C14H4Cl6N4 (P-1)

C14H4Cl6N4 was derived from C14H4F6N4 (P-1) by replacing F by Cl.

Method
r2SCAN+D3(BJ): meta-GGA DFT (our DFT code), gave the structure
HSE06+D3(BJ): hybrid DFT (our DFT code), relaxed for itself
rVV10: plane-wave DFT (our DFT code), relaxed for itself

Computing times, on virtual CPUs of a shared AMD EPYC server
Method | k-points | One run
r2SCAN+D3(BJ) (our DFT code) | 5×3×3 | 86 s on 1 CPU
rVV10 (our DFT code) | 5×3×3 | 52 s on 1 CPU
r2SCAN+D3(BJ)-ATM+SOC (our DFT code) | 5×3×3 | 1.8 min on 2 CPUs
DD-RSH-CAM (VASP) | 3×2×2 | not given
HSE06+D3(BJ) (our DFT code) | 4×2×2 | 66 s on 2 CPUs
HSE06+D3(BJ) (VASP) | 4×2×2 | not given
One run is the wall time to compute the 28-atom cell from scratch, at fixed geometry with those k-points, plus any analysis of its bands, orbitals and charges, which differs between methods. One run of DD-RSH-CAM (VASP) leaves out the run for its permittivity. Semilocal runs correct the energies, forces and stresses of HSE06+D3(BJ) (our DFT code) and HSE06+D3(BJ) (VASP) for a coarse k-mesh, and a single run's time leaves them out.

The cell's proportions changed by 35% as it relaxed. The formation energy's elemental references include diamond-cubic C. HSE06+D3(BJ) (our DFT code): In tests on layered crystals, this functional made a layer's own lattice about 1% too small, and put the layers about 3% too close. The HSE06+D3(BJ) k-mesh is coarse, which can put its gap about 0.05 eV off.

Structure
The crystal is triclinic, P-1 (No. 2), with a = 5.761 Å, b = 8.459 Å, c = 8.972 Å, α = 109.5°, β = 95.6°, γ = 108.1°. Its sites are H 2i (0.209, 0.632, 0.456), 2i (0.369, 0.782, 0.272); C 2i (0.017, 0.811, 0.559), 2i (0.169, 0.748, 0.454), 2i (0.255, 0.830, 0.352), 2i (0.805, 0.020, 0.654), 2i (0.043, 0.041, 0.447), 2i (0.208, 0.197, 0.248), 2i (0.306, 0.292, 0.136); N 2i (0.069, 0.267, 0.340), 2i (0.280, 0.061, 0.246); Cl 2i (0.082, 0.365, 0.060), 2i (0.581, 0.486, 0.259), 2i (0.609, 0.846, 0.027).

Properties
Property | r2SCAN+D3(BJ) | HSE06+D3(BJ) | rVV10
Band gap (eV) | 2.21 | 3.30 | 1.90
Formation energy (eV/atom) | −0.049 | −0.006 | −0.075
Volume per atom (Å³) | 13.63 | 13.80 | 13.45
Bulk modulus (GPa) | 13 | 12 | 17
Shear modulus (GPa) | 7 | 6 | 8

In r2SCAN+D3(BJ) the gap is nearly direct; the conduction edge is mainly C p and N p. The hybrid DD-RSH-CAM in the program VASP disagrees on the band gap, giving 4.57 eV.

Stability
At 0 K, rVV10 finds no imaginary vibration at the zone centre.